Relaxed structures: PdCoO2

Shear strain was applied to PdCoO2 between [1-100] and [0001]. The strain is the decrease of the right angle between them, in hundredths of a radian. Indices refer to the conventional cell of the ordered crystal (R-3m). Only the atoms relaxed in the strained cells.

PdCoO2 (R-3m), +1.2% shear strain between [1-100] and [0001], relaxed in r2SCAN (VASP):
{"group": "C2/m", "cell": {"a": 4.901, "b": 2.829, "c": 6.125, "beta": 104.78}, "sites": [["Co", "2d", 0, 0.5, 0.5], ["O", "4i", 0.1143, 0, 0.3373], ["Pd", "2a", 0, 0, 0]]}

PdCoO2 (R-3m), +1.2% shear strain between [1-100] and [0001], relaxed in PBEsol (Quantum ESPRESSO):
{"group": "C2/m", "cell": {"a": 4.875, "b": 2.815, "c": 6.098, "beta": 104.77}, "sites": [["Co", "2d", 0, 0.5, 0.5], ["O", "4i", 0.1146, 0, 0.3383], ["Pd", "2a", 0, 0, 0]]}

PdCoO2 (R-3m), +1.2% shear strain between [1-100] and [0001], relaxed in N12 (VASP):
{"group": "C2/m", "cell": {"a": 4.89, "b": 2.823, "c": 6.068, "beta": 104.9}, "sites": [["Co", "2d", 0, 0.5, 0.5], ["O", "4i", 0.1145, 0, 0.3379], ["Pd", "2a", 0, 0, 0]]}

PdCoO2 (R-3m), +2.4% shear strain between [1-100] and [0001], relaxed in r2SCAN (VASP):
{"group": "C2/m", "cell": {"a": 4.901, "b": 2.829, "c": 6.106, "beta": 104.14}, "sites": [["Co", "2d", 0, 0.5, 0.5], ["O", "4i", 0.1162, 0, 0.3373], ["Pd", "2a", 0, 0, 0]]}

PdCoO2 (R-3m), +2.4% shear strain between [1-100] and [0001], relaxed in PBEsol (Quantum ESPRESSO):
{"group": "C2/m", "cell": {"a": 4.875, "b": 2.815, "c": 6.08, "beta": 104.12}, "sites": [["Co", "2d", 0, 0.5, 0.5], ["O", "4i", 0.1165, 0, 0.3383], ["Pd", "2a", 0, 0, 0]]}

PdCoO2 (R-3m), +2.4% shear strain between [1-100] and [0001], relaxed in N12 (VASP):
{"group": "C2/m", "cell": {"a": 4.891, "b": 2.823, "c": 6.049, "beta": 104.26}, "sites": [["Co", "2d", 0, 0.5, 0.5], ["O", "4i", 0.1163, 0, 0.3379], ["Pd", "2a", 0, 0, 0]]}

PdCoO2 (R-3m), +3.6% shear strain between [1-100] and [0001], relaxed in r2SCAN (VASP):
{"group": "C2/m", "cell": {"a": 4.902, "b": 2.829, "c": 6.088, "beta": 103.5}, "sites": [["Co", "2d", 0, 0.5, 0.5], ["O", "4i", 0.1181, 0, 0.3372], ["Pd", "2a", 0, 0, 0]]}

PdCoO2 (R-3m), +3.6% shear strain between [1-100] and [0001], relaxed in PBEsol (Quantum ESPRESSO):
{"group": "C2/m", "cell": {"a": 4.876, "b": 2.815, "c": 6.062, "beta": 103.48}, "sites": [["Co", "2d", 0, 0.5, 0.5], ["O", "4i", 0.1183, 0, 0.3382], ["Pd", "2a", 0, 0, 0]]}

PdCoO2 (R-3m), +3.6% shear strain between [1-100] and [0001], relaxed in N12 (VASP):
{"group": "C2/m", "cell": {"a": 4.891, "b": 2.823, "c": 6.031, "beta": 103.61}, "sites": [["Co", "2d", 0, 0.5, 0.5], ["O", "4i", 0.118, 0, 0.3378], ["Pd", "2a", 0, 0, 0]]}
